Orthorhombic TiVP2 from first principles

TiVP2 was built from TaVP2 (Imm2; itself made from TaP by substitution) by replacing Ta by Ti.

GPAW relaxed the cell in PBE, with GPAW's PBE PAW data sets, plane waves to 550 eV, Gaussian smearing of 0.1 eV. That geometry also served for PBEsol (ABINIT). A copy was also relaxed with the machine-learned potential PET-OMat-S and SCAN (VASP).

Computing times, on virtual CPUs of a shared server
Method | k-points | One run
PBE (GPAW) | 11×11×11 | 4.7 min on 8 CPUs
PBEsol (ABINIT) | 11×11×11 | not given
SCAN (VASP) | 11×11×11 | not given
PET-OMat-S | n/a | under 1 s on 1 CPU
One run is the wall time to compute the 4-atom cell from scratch, at fixed geometry with those k-points, plus any analysis of its bands, orbitals and charges, which differs between methods.

The density of states is a broadened average over interpolated bands, and can be 20% or more from the value at the Fermi level itself. In a related crystal, the mean Fermi velocity still moved on a denser k-mesh. The formation energy's elemental references include orthorhombic P. The Fermi velocity is from interpolated bands, which at times puts it 10 to 20% too low. The spins were started parallel, and another order may lie lower.

{"space_group": "Imm2 (No. 44)", "abc_angstrom": [3.199, 3.262, 11.105], "angles": [90, 90, 90], "sites": [["P", "2b", 0.5, 0, 0.42], ["P", "2a", 0, 0, 0.1607], ["V", "2b", 0.5, 0, 0.0009], ["Ti", "2a", 0, 0, 0.7504]]}

Formation energy (eV/atom): PBE gives −0.916, PET-OMat-S gives −0.906, SCAN gives −0.961
Spin moment per atom (μB): PBE gives 0.07, SCAN gives 0.21, PBEsol gives 0.00
Volume per atom (Å³): PBE gives 14.48, PET-OMat-S gives 14.39, SCAN gives 14.31
Bulk modulus (GPa): PET-OMat-S gives 143
Density of states at E_F (states/eV per atom): PBE gives 0.91, SCAN gives 0.53, PBEsol gives 0.95
Mean Fermi velocity (10⁵ m/s): PBE gives 1.8, SCAN gives 2.2, PBEsol gives 1.8

It has no band gap in PBE, and the states at the Fermi level are mainly V d and Ti d.

At 0 K, PET-OMat-S finds no imaginary vibration in a supercell of 16 atoms.